Computed properties of Hf3TaCN3 (Immm)

This crystal was derived from Hf3ZrCN3 (Immm; itself made from HfN by substitution) by replacing Zr by Ta.

How was it computed?
Our DFT code relaxed the cell in r2SCAN, with our DFT code's soft PAW datasets, plane waves to 500 eV, Gaussian smearing of 0.1 eV. A copy was also relaxed with PBEsol (our DFT code).

Computing times, on virtual CPUs of a shared AMD EPYC server
Method | k-points | One run
r2SCAN (our DFT code) | 11×11×11 | 2.4 min on 1 CPU
PBEsol (our DFT code) | 11×11×11 | 1.8 min on 1 CPU
SCAN+rVV10 (VASP) | 11×11×11 | not given
r2SCAN+SOC (our DFT code) | 11×11×11 | 75 s on 4 CPUs
HSE06 (our DFT code) | 9×9×9 | 84 s on 8 CPUs
RPA@r2SCAN (VASP) | n/a | not given
One run is the wall time to compute the 8-atom cell from scratch, at fixed geometry with those k-points, plus any analysis of its bands, orbitals and charges, which differs between methods. The RPA's time for a cell covers about twenty starts of its program, on the primitive cell and several k-meshes, which count as one run.

The formation energy's elemental references include diamond-cubic C. The resistivity is only the part that phonons cause in a perfect, ordered crystal, by the Boltzmann equation with harmonic phonons and no thermal expansion. In tests, half of 74 compounds measured 1.1 to 2 times r2SCAN's value, or 1.2 to 2.1 times PBEsol's, in part from their defects. A quarter measured more, carbides often several times as much, and a few about a third less than was computed. Spin-orbit coupling is left out, and can matter with Hf or Ta: in tests with Ta, W, Re, Ir and Pt, leaving it out put the resistivity 4 to 36% low. The mean over directions is the inverse of the mean conductivity, and is near a polycrystal's value.

Where are the atoms?
The crystal is orthorhombic (Immm). Its primitive cell in extended XYZ format, in Å:
8
Lattice="-2.2628 2.247 4.5297 2.2628 -2.247 4.5297 2.2628 2.247 -4.5297" pbc="T T T"
C 0 2.247 0
N 0 0 2.284
N 0 0 6.775
N 2.263 0 0
Ta 0 0 0
Hf 2.263 0 2.306
Hf 0 0 4.53
Hf 0 2.247 2.223

What does the calculation predict?
Formation energy (eV/atom): r2SCAN gives −1.555, PBEsol gives −1.532
Volume per atom (Å³): r2SCAN gives 11.52, PBEsol gives 11.32
Resistivity from phonons at 300 K (mean over directions), in μΩ cm: r2SCAN gives 24.3, PBEsol gives 16.4
Bulk modulus (GPa): PBEsol gives 294

It has no band gap in r2SCAN, and the states at the Fermi level are mainly Hf d and Ta d. It has none in HSE06 either.

What is known of its stability?
At 0 K, r2SCAN finds no imaginary vibration in a supercell of 512 atoms. The RPA's numerical error is about 5 meV per atom in a crystal with a clear gap and 15 in one without, or at times three times that, so it doesn't resolve smaller differences. In RPA@r2SCAN (VASP), at the r2SCAN geometry, this crystal's formation energy from the elements is −1.466 eV/atom.